Relaxed structures: Ag5PS4Cl2

Biaxial strain was applied to Ag5PS4Cl2 in the (010) plane. Positive strain is tensile. The atoms and the rest of the lattice relaxed, so that the only stress is the imposed one.

Ag5PS4Cl2 (Amm2), relaxed in PBE (VASP):
{"group": "Amm2", "cell": {"a": 7.448, "b": 11.235, "c": 6.353}, "sites": [["Ag", "2b", 0.5, 0, 0.5927], ["Ag", "8f", 0.2188, 0.1925, 0.1337], ["Cl", "4e", 0.5, 0.1682, 0.8909], ["P", "2a", 0, 0, 0.5322], ["S", "4c", 0.2298, 0, 0.3448], ["S", "4d", 0, 0.1475, 0.7314]]}

Ag5PS4Cl2 (Amm2), relaxed in LDA (SIESTA):
{"group": "Amm2", "cell": {"a": 7.263, "b": 11.058, "c": 5.861}, "sites": [["Ag", "2b", 0.5, 0, 0.587], ["Ag", "8f", 0.219, 0.1974, 0.1357], ["Cl", "4e", 0.5, 0.172, 0.875], ["P", "2a", 0, 0, 0.5353], ["S", "4c", 0.234, 0, 0.3318], ["S", "4d", 0, 0.147, 0.7575]]}

Ag5PS4Cl2 (Amm2), -1.6% biaxial strain in the (010) plane, relaxed in PBE (VASP):
{"group": "Amm2", "cell": {"a": 7.328, "b": 11.398, "c": 6.251}, "sites": [["Ag", "2b", 0.5, 0, 0.5958], ["Ag", "8f", 0.2156, 0.1928, 0.1355], ["Cl", "4e", 0.5, 0.1684, 0.8872], ["P", "2a", 0, 0, 0.5318], ["S", "4c", 0.2315, 0, 0.34], ["S", "4d", 0, 0.1453, 0.7349]]}

Ag5PS4Cl2 (Amm2), -1.6% biaxial strain in the (010) plane, relaxed in LDA (SIESTA):
{"group": "Amm2", "cell": {"a": 7.145, "b": 11.254, "c": 5.772}, "sites": [["Ag", "2b", 0.5, 0, 0.5898], ["Ag", "8f", 0.2169, 0.1983, 0.1411], ["Cl", "4e", 0.5, 0.1713, 0.8718], ["P", "2a", 0, 0, 0.5316], ["S", "4c", 0.2359, 0, 0.3239], ["S", "4d", 0, 0.1441, 0.7583]]}

Ag5PS4Cl2 (Amm2), -0.8% biaxial strain in the (010) plane, relaxed in PBE (VASP):
{"group": "Amm2", "cell": {"a": 7.387, "b": 11.317, "c": 6.302}, "sites": [["Ag", "2b", 0.5, 0, 0.5943], ["Ag", "8f", 0.217, 0.1926, 0.1343], ["Cl", "4e", 0.5, 0.1683, 0.8891], ["P", "2a", 0, 0, 0.5322], ["S", "4c", 0.2306, 0, 0.3426], ["S", "4d", 0, 0.1464, 0.7333]]}

Ag5PS4Cl2 (Amm2), -0.8% biaxial strain in the (010) plane, relaxed in LDA (SIESTA):
{"group": "Amm2", "cell": {"a": 7.203, "b": 11.155, "c": 5.819}, "sites": [["Ag", "2b", 0.5, 0, 0.5884], ["Ag", "8f", 0.2178, 0.1979, 0.1383], ["Cl", "4e", 0.5, 0.1717, 0.8736], ["P", "2a", 0, 0, 0.5334], ["S", "4c", 0.2349, 0, 0.3279], ["S", "4d", 0, 0.1455, 0.7579]]}

Ag5PS4Cl2 (Amm2), +0.8% biaxial strain in the (010) plane, relaxed in PBE (VASP):
{"group": "Amm2", "cell": {"a": 7.507, "b": 11.158, "c": 6.403}, "sites": [["Ag", "2b", 0.5, 0, 0.5913], ["Ag", "8f", 0.2208, 0.1927, 0.1334], ["Cl", "4e", 0.5, 0.1682, 0.8926], ["P", "2a", 0, 0, 0.5319], ["S", "4c", 0.229, 0, 0.3468], ["S", "4d", 0, 0.1486, 0.7291]]}

Ag5PS4Cl2 (Amm2), +0.8% biaxial strain in the (010) plane, relaxed in LDA (SIESTA):
{"group": "Amm2", "cell": {"a": 7.319, "b": 10.962, "c": 5.913}, "sites": [["Ag", "2b", 0.5, 0, 0.5857], ["Ag", "8f", 0.2204, 0.1971, 0.1335], ["Cl", "4e", 0.5, 0.1724, 0.8766], ["P", "2a", 0, 0, 0.5367], ["S", "4c", 0.2332, 0, 0.3355], ["S", "4d", 0, 0.1484, 0.7566]]}

Ag5PS4Cl2 (Amm2), +1.6% biaxial strain in the (010) plane, relaxed in PBE (VASP):
{"group": "Amm2", "cell": {"a": 7.566, "b": 11.081, "c": 6.454}, "sites": [["Ag", "2b", 0.5, 0, 0.41], ["Ag", "8f", 0.2229, 0.1928, 0.8667], ["Cl", "4e", 0.5, 0.1682, 0.1057], ["P", "2a", 0, 0, 0.4685], ["S", "4c", 0.2283, 0, 0.6514], ["S", "4d", 0, 0.1498, 0.2733]]}

Ag5PS4Cl2 (Amm2), +1.6% biaxial strain in the (010) plane, relaxed in LDA (SIESTA):
{"group": "Amm2", "cell": {"a": 7.377, "b": 10.86, "c": 5.96}, "sites": [["Ag", "2b", 0.5, 0, 0.5851], ["Ag", "8f", 0.2215, 0.1966, 0.131], ["Cl", "4e", 0.5, 0.1729, 0.8781], ["P", "2a", 0, 0, 0.5382], ["S", "4c", 0.2325, 0, 0.3392], ["S", "4d", 0, 0.1499, 0.7559]]}

Ag5PS4Cl2 (Amm2), +1.6% biaxial strain in the (010) plane, other dimensions held, relaxed in PBE (VASP):
{"group": "Amm2", "cell": {"a": 7.566, "b": 11.238, "c": 6.454}, "sites": [["Ag", "2b", 0.5, 0, 0.5907], ["Ag", "8f", 0.2221, 0.1934, 0.1358], ["Cl", "4e", 0.5, 0.1676, 0.8946], ["P", "2a", 0, 0, 0.5298], ["S", "4c", 0.2281, 0, 0.3463], ["S", "4d", 0, 0.1487, 0.7241]]}

Ag5PS4Cl2 (Amm2), +1.6% biaxial strain in the (010) plane, other dimensions held, relaxed in LDA (SIESTA):
{"group": "Amm2", "cell": {"a": 7.377, "b": 11.057, "c": 5.96}, "sites": [["Ag", "2b", 0.5, 0, 0.5872], ["Ag", "8f", 0.22, 0.1962, 0.1333], ["Cl", "4e", 0.5, 0.1722, 0.8779], ["P", "2a", 0, 0, 0.537], ["S", "4c", 0.2326, 0, 0.3372], ["S", "4d", 0, 0.1492, 0.753]]}
